Relaxed structures: Nb3S5

In Nb3S5, every S atom was replaced by O or Te. Each began in the structure of Nb3S5, and the atoms and the lattice relaxed within its symmetry.

Nb3S5 (P1), relaxed in r2SCAN (VASP):
16
Lattice="5.8328 0.0003 -0.0004 -1.933 6.8764 -0.0029 -0.9913 -2.8134 7.3288" pbc="T T T"
Nb -1.93 6.874 -0.003
S 0.988 2.181 0.683
S 1.974 5.518 0.726
Nb 2.934 0.795 1.413
S 0.993 -0.546 2.176
S 3.913 2.953 2.17
Nb -0.001 1.583 2.931
S 3.867 0.165 3.571
S 0.991 3.74 3.625
Nb 2.954 2.378 4.368
S 1.096 1.033 5.137
S -1.916 4.588 5.067
Nb -0.943 -0.022 5.711
Nb 0.046 3.201 5.838
S 2.924 -1.453 6.524
S -1.951 1.916 6.669

Nb3S5 (P1), relaxed in PBEsol (VASP):
16
Lattice="5.7618 0.0001 0.0008 -1.9097 6.758 0.0159 -0.9776 -2.7446 7.2192" pbc="T T T"
Nb 5.759 0.005 0.001
S 0.977 2.175 0.684
S 1.947 5.389 0.754
Nb 2.891 0.785 1.391
S 3.872 2.939 2.127
S 0.977 -0.568 2.163
Nb 0.004 1.559 2.9
S 3.81 0.14 3.505
S 0.984 3.715 3.572
Nb 2.93 2.347 4.314
S -1.881 4.536 4.988
S 1.114 1.008 5.08
Nb -0.936 0.007 5.625
Nb 0.047 3.153 5.77
S 2.87 -1.391 6.413
S -1.941 1.898 6.618

Nb3O5 (P1), relaxed in r2SCAN (VASP):
16
Lattice="5.0906 -0.0176 0.0095 -1.7081 5.9301 0.0697 -0.8441 -2.3404 6.3284" pbc="T T T"
Nb 3.386 5.761 0.157
O 0.842 1.776 0.508
O 1.635 4.832 0.634
Nb 2.562 0.684 1.262
O 0.876 -0.316 1.903
O 3.399 2.454 1.931
Nb 0.018 1.481 2.498
O 3.44 0.259 3.198
O 0.874 3.217 3.226
Nb 2.539 2.151 3.775
O 0.86 0.997 4.447
O -1.731 4.035 4.564
Nb -0.799 -0.041 4.993
Nb 0.031 2.9 5.077
O 2.703 -1.227 5.691
O -1.648 1.66 5.684

Nb3O5 (P1), relaxed in PBEsol (VASP):
16
Lattice="5.0694 -0.0179 0.0087 -1.7016 5.8813 0.0829 -0.8412 -2.3066 6.2835" pbc="T T T"
Nb 3.371 5.719 0.164
O 0.839 1.762 0.512
O 1.626 4.788 0.649
Nb 2.55 0.684 1.251
O 0.873 -0.32 1.893
O 3.386 2.445 1.929
Nb 0.017 1.465 2.491
O 3.408 0.252 3.149
O 0.867 3.199 3.212
Nb 2.532 2.136 3.765
O 0.888 0.998 4.423
O -1.721 4.004 4.541
Nb -0.797 -0.003 4.943
Nb 0.028 2.879 5.056
O 2.686 -1.204 5.653
O -1.653 1.675 5.675

Nb3Te5 (P1), relaxed in r2SCAN (VASP):
16
Lattice="6.5496 0.0031 0.0027 -2.1672 7.7079 -0.0021 -1.1107 -3.1522 8.2137" pbc="T T T"
Te 1.112 2.486 0.809
Te 2.238 6.147 0.83
Nb 3.304 0.895 1.572
Te 1.099 -0.641 2.444
Te 4.404 3.353 2.401
Nb -0.029 1.761 3.318
Te 4.327 0.139 3.994
Te 1.14 4.215 4.053
Nb 3.359 2.644 4.902
Te -2.125 5.146 5.631
Te 1.262 1.142 5.778
Nb -1.06 -0.061 6.432
Nb 0.057 3.583 6.553
Te 3.227 -1.591 7.281
Te -2.193 2.165 7.514
Nb 5.426 -3.088 8.177

Nb3Te5 (P1), relaxed in PBEsol (VASP):
16
Lattice="6.4539 0.0017 0.0037 -2.1371 7.5081 0.0428 -1.0925 -3.0219 8.0466" pbc="T T T"
Te 1.098 2.484 0.812
Te 2.194 5.932 0.879
Nb 3.239 0.879 1.535
Te 4.348 3.325 2.338
Te 1.072 -0.668 2.436
Nb -0.024 1.732 3.282
Te 4.253 0.087 3.895
Te 1.138 4.174 3.985
Nb 3.342 2.595 4.824
Te -2.084 5.073 5.537
Te 1.305 1.094 5.701
Nb -1.051 0.034 6.293
Nb 0.054 3.503 6.452
Te 3.154 -1.473 7.106
Te -2.191 2.146 7.459
Nb 5.335 -2.941 8.027
